Relaxed structures: K2TaNbO6

Hydrostatic pressure was applied to K2TaNbO6. The atoms and the lattice relaxed at each pressure.

K2TaNbO6 (P4/mmm), at 2 GPa, relaxed in PBEsol (VASP):
{"group": "P4/mmm", "cell": {"a": 3.975, "c": 7.95}, "sites": [["K", "2h", 0.5, 0.5, 0.2513], ["Nb", "1b", 0, 0, 0.5], ["O", "2e", 0, 0.5, 0.5], ["O", "2f", 0, 0.5, 0], ["O", "2g", 0, 0, 0.2503], ["Ta", "1a", 0, 0, 0]]}

K2TaNbO6 (P4/mmm), at 4 GPa, relaxed in PBEsol (VASP):
{"group": "P4/mmm", "cell": {"a": 3.962, "c": 7.925}, "sites": [["K", "2h", 0.5, 0.5, 0.2513], ["Nb", "1b", 0, 0, 0.5], ["O", "2e", 0, 0.5, 0.5], ["O", "2f", 0, 0.5, 0], ["O", "2g", 0, 0, 0.2504], ["Ta", "1a", 0, 0, 0]]}

K2TaNbO6 (P4/mmm), at 8 GPa, relaxed in PBEsol (VASP):
{"group": "P4/mmm", "cell": {"a": 3.939, "c": 7.878}, "sites": [["K", "2h", 0.5, 0.5, 0.2513], ["Nb", "1b", 0, 0, 0.5], ["O", "2e", 0, 0.5, 0.5], ["O", "2f", 0, 0.5, 0], ["O", "2g", 0, 0, 0.2504], ["Ta", "1a", 0, 0, 0]]}
